Relaxed structures: HgZn3S4

One point defect at a time was put into strained HgZn3S4: S vacancy (site 3 of 4); Zn vacancy (site 3 of 3). The perfect cell has 32 atoms. Its lattice was held, and the atoms relaxed.

HgZn3S4 (Pm), under +2% of biaxial strain in the (010) plane ({11-20} on the underlying hexagonal axes), relaxed in PBEsol (our DFT code):
{"group": "Pm", "cell": {"a": 6.49, "b": 3.784, "c": 6.861, "beta": 90.1}, "sites": [["Hg", "1b", 0.9899, 0.5, 0.1607], ["S", "1a", 0.1415, 0, 0.3597], ["S", "1a", 0.6338, 0, 0.6638], ["S", "1b", 0.1354, 0.5, 0.8197], ["S", "1b", 0.6006, 0.5, 0.1606], ["Zn", "1a", 0.4997, 0, 0.3405], ["Zn", "1a", 0.9991, 0, 0.6679], ["Zn", "1b", 0.5, 0.5, 0.827]]}

HgZn3S4 (Pm), under +2% of biaxial strain in the (010) plane ({11-20} on the underlying hexagonal axes), relaxed in r2SCAN+D4 (our DFT code):
{"group": "Pm", "cell": {"a": 6.49, "b": 3.804, "c": 6.861, "beta": 90.1}, "sites": [["Hg", "1b", 0.9892, 0.5, 0.1604], ["S", "1a", 0.1418, 0, 0.3597], ["S", "1a", 0.6343, 0, 0.6645], ["S", "1b", 0.136, 0.5, 0.8186], ["S", "1b", 0.599, 0.5, 0.1612], ["Zn", "1a", 0.4998, 0, 0.3408], ["Zn", "1a", 0.9997, 0, 0.668], ["Zn", "1b", 0.5004, 0.5, 0.8268]]}

HgZn3S4 (Pm), under +2% of biaxial strain in the (010) plane ({11-20} on the underlying hexagonal axes), relaxed in optB88-vdW (CP2K):
{"group": "Pm", "cell": {"a": 6.49, "b": 3.922, "c": 6.861, "beta": 90.1}, "sites": [["Hg", "1b", 0.994, 0.5, 0.1677], ["S", "1a", 0.1422, 0, 0.3632], ["S", "1a", 0.632, 0, 0.6634], ["S", "1b", 0.1342, 0.5, 0.8172], ["S", "1b", 0.5975, 0.5, 0.1587], ["Zn", "1a", 0.5027, 0, 0.3336], ["Zn", "1a", 0.9975, 0, 0.6761], ["Zn", "1b", 0.4999, 0.5, 0.8201]]}

A neutral S vacancy (site 3 of 4) in HgZn3S4 (Pm), under +2% of biaxial strain in the (010) plane ({11-20} on the underlying hexagonal axes), 32-atom cell, relaxed in PBEsol (our DFT code):
31
Lattice="-6.849 -6.4893 0 -6.8721 6.4898 0 0.0115 -6.4895 -7.5689" pbc="T T T"
Zn -8.048 -9.734 -6.302
S -5.69 -9.149 -5.67
Hg -5.692 -6.677 -5.669
S -1.272 -5.652 -5.678
S -8.004 -5.561 -5.596
S -5.78 -2.552 -5.62
Hg -5.802 0.02 -5.635
Zn -8.061 -3.182 -5.502
S -2.253 -2.411 -4.02
Zn -9.141 -6.57 -3.797
S -4.365 -5.586 -3.798
Zn -11.301 -3.253 -3.77
Zn -4.441 -3.254 -3.799
Zn -9.152 -0.08 -3.772
S -4.376 0.904 -3.771
S -9.114 -2.411 -3.548
Zn -8.072 3.307 -2.067
S -8.015 0.928 -1.973
Hg -5.791 -6.469 -1.934
S -8.132 -5.651 -1.89
S -5.702 -2.659 -1.899
S -12.641 -2.552 -1.949
Hg -5.703 -0.188 -1.9
Zn -8.059 -3.245 -1.267
Zn -4.478 -3.22 0
Zn -2.222 -0.089 0
Zn -9.054 0.645 0
S -11.276 0.915 0
S -4.39 0.875 0
Zn -5.096 3.016 0
S -9.114 4.045 0

A neutral S vacancy (site 3 of 4) in HgZn3S4 (Pm), under +2% of biaxial strain in the (010) plane ({11-20} on the underlying hexagonal axes), 32-atom cell, relaxed in r2SCAN+D4 (our DFT code):
31
Lattice="-6.849 -6.4893 0 -6.8721 6.4898 0 0.0115 -6.4895 -7.6072" pbc="T T T"
Zn -8.075 -9.708 -6.342
S -5.69 -9.171 -5.704
Hg -5.68 -6.699 -5.696
S -1.285 -5.636 -5.713
S -5.773 -2.552 -5.653
Hg -5.814 0.037 -5.662
S -8.003 -5.565 -5.632
Zn -8.057 -3.183 -5.531
S -2.253 -2.403 -4.031
Zn -9.136 -6.558 -3.816
S -4.364 -5.583 -3.819
Zn -11.304 -3.252 -3.785
Zn -4.443 -3.252 -3.822
Zn -9.147 -0.068 -3.791
S -4.376 0.906 -3.789
S -9.114 -2.402 -3.576
Zn -8.068 3.306 -2.076
S -12.633 -2.552 -1.955
S -8.015 0.924 -1.975
Hg -5.803 -6.453 -1.946
S -8.145 -5.636 -1.895
S -5.702 -2.681 -1.904
Hg -5.692 -0.21 -1.911
Zn -8.086 -3.218 -1.265
Zn -4.47 -3.242 0
Zn -2.23 -0.085 0
Zn -9.038 0.592 0
S -11.254 0.889 0
S -4.394 0.885 0
Zn -5.084 3.03 0
S -9.11 4.048 0

A neutral Zn vacancy (site 3 of 3) in HgZn3S4 (Pm), under +2% of biaxial strain in the (010) plane ({11-20} on the underlying hexagonal axes), 32-atom cell, relaxed in PBEsol (our DFT code):
31
Lattice="-6.849 -6.4893 0 -6.8721 6.4898 0 0.0115 -6.4895 -7.5689" pbc="T T T"
Hg -5.682 -6.55 -5.79
Zn -8.036 -9.705 -5.721
S -5.726 -9.077 -5.664
S -8.073 -5.602 -5.667
S -1.221 -5.605 -5.689
S -5.804 -2.628 -5.689
Hg -5.752 -0.183 -5.686
Zn -8.049 -3.221 -5.645
Zn -9.117 -6.49 -3.777
S -4.409 -5.581 -3.778
Zn -4.55 -3.237 -3.842
S -9.191 -2.374 -3.761
S -2.33 -2.374 -3.808
Zn -9.128 -0.001 -3.791
S -4.42 0.908 -3.791
Zn -11.411 -3.237 -3.727
Hg -5.741 -6.673 -1.883
S -8.082 -5.605 -1.88
S -5.737 -2.587 -1.905
S -8.085 0.887 -1.902
Zn -8.06 3.268 -1.924
S -5.816 3.862 -1.88
Zn -8.048 -3.215 -1.848
Hg -5.693 -0.06 -1.779
Zn -4.513 -3.254 0
S -9.072 -2.34 0
Zn -9.085 -0.046 0
Zn -2.354 0.002 0
S -11.258 0.901 0
S -4.386 1.084 0
S -9.189 4.11 0

A neutral Zn vacancy (site 3 of 3) in HgZn3S4 (Pm), under +2% of biaxial strain in the (010) plane ({11-20} on the underlying hexagonal axes), 32-atom cell, relaxed in r2SCAN+D4 (our DFT code):
31
Lattice="-6.849 -6.4893 0 -6.8721 6.4898 0 0.0115 -6.4895 -7.6072" pbc="T T T"
Hg -5.681 -6.54 -5.821
Zn -8.043 -9.703 -5.749
S -5.725 -9.078 -5.694
S -8.085 -5.603 -5.696
S -1.221 -5.604 -5.716
Zn -8.051 -3.223 -5.678
S -5.798 -2.647 -5.718
Hg -5.743 -0.203 -5.723
Zn -4.551 -3.235 -3.856
Zn -9.116 -6.488 -3.794
S -4.408 -5.579 -3.791
Zn -11.411 -3.235 -3.751
S -9.188 -2.372 -3.784
S -2.327 -2.372 -3.823
Zn -9.128 0.002 -3.813
S -4.419 0.911 -3.817
Hg -5.732 -6.693 -1.884
S -8.082 -5.604 -1.891
Zn -8.054 -3.213 -1.858
S -5.737 -2.588 -1.913
S -8.097 0.887 -1.911
Zn -8.062 3.267 -1.93
S -5.809 3.842 -1.889
Hg -5.693 -0.05 -1.787
Zn -4.516 -3.243 0
S -9.076 -2.34 0
Zn -9.095 -0.045 0
Zn -2.343 0.013 0
S -11.26 0.912 0
S -4.382 1.086 0
S -9.186 4.117 0

A neutral Zn vacancy (site 3 of 3) in HgZn3S4 (Pm), under +2% of biaxial strain in the (010) plane ({11-20} on the underlying hexagonal axes), 32-atom cell, relaxed in optB88-vdW (CP2K):
31
Lattice="-6.849 -6.4893 0 -6.8721 6.4898 0 0.0115 -6.4895 -7.8447" pbc="T T T"
Hg -5.617 -6.485 -6.02
Zn -8.105 -9.702 -5.93
S -5.754 -9.066 -5.89
S -8.093 -5.617 -5.892
S -1.225 -5.615 -5.896
Zn -8.065 -3.218 -5.855
S -5.762 -2.698 -5.929
Hg -5.702 -0.211 -5.899
Zn -4.62 -3.215 -3.951
Zn -9.054 -6.491 -3.919
S -11.248 -5.578 -3.946
S -4.387 -5.578 -3.899
Zn -11.48 -3.214 -3.894
S -9.191 -2.384 -3.911
S -2.331 -2.384 -3.934
Zn -9.065 -0.001 -3.926
S -5.766 -2.577 -1.955
S -8.105 0.872 -1.953
Zn -8.076 3.271 -1.99
Hg -5.69 -6.701 -1.946
S -8.086 -5.615 -1.949
Zn -8.117 -3.212 -1.915
S -5.774 3.791 -1.916
Hg -5.629 0.005 -1.824
Zn -4.563 -3.235 0
S -9.171 -2.397 0
Zn -9.084 -0.086 0
Zn -2.322 0.009 0
S -11.253 0.91 0
S -4.347 1.2 0
S -9.188 4.112 0
